Tetragonal Cr5W2 from first principles

Cr5W2 was modelled from Nb5W2 (I4/mmm) by replacing Nb by Cr.

Method
r2SCAN: meta-GGA DFT (VASP), gave the structure
PBEsol: plane-wave DFT (VASP), relaxed for itself
PET-OMat-S: machine-learned potential, relaxed for itself

Computing times, on virtual CPUs of a shared Intel Xeon server
Method | k-points | One run
r2SCAN (VASP) | 12×12×12 | 4.6 min on 2 CPUs
PBEsol (VASP) | 12×12×12 | 88 s on 4 CPUs
PET-OMat-S | n/a | under 1 s on 1 CPU
One run is the wall time to compute the 7-atom cell from scratch, at fixed geometry with those k-points, plus any analysis of its bands, orbitals and charges, which differs between methods.

The properties listed below are for a state with no moment on Cr. The density of states is a broadened average over interpolated bands, and can be 20% or more from the value at the Fermi level itself. A review of the runs doubts the formation energy from r2SCAN (VASP), as a missing or small moment may come from starting with too little spin, or none.

Structure
data_Cr5W2
_symmetry_space_group_name_H-M 'I4/mmm'
_symmetry_Int_Tables_number 139
_cell_length_a 2.931
_cell_length_b 2.931
_cell_length_c 20.704
_cell_angle_alpha 90
_cell_angle_beta 90
_cell_angle_gamma 90
loop_
_atom_site_label
_atom_site_fract_x
_atom_site_fract_y
_atom_site_fract_z
Cr1 0 0 0
Cr2 0 0 0.1338
Cr3 0 0 0.4333
W1 0 0 0.2927

Stability
At 0 K, PET-OMat-S finds no imaginary vibration in a supercell of 28 atoms. In r2SCAN it is unstable against its elements.

Properties
Property | r2SCAN | PBEsol | PET-OMat-S
Formation energy (eV/atom) | 0.302 | 0.096 | 0.087
Volume per atom (Å³) | 12.71 | 12.55 | 13.04
Bulk modulus (GPa) | n/a | n/a | 213
Density of states at E_F (states/eV per atom) | 0.66 | 0.73 | n/a

It has no band gap in r2SCAN, and the states at the Fermi level are mainly Cr d.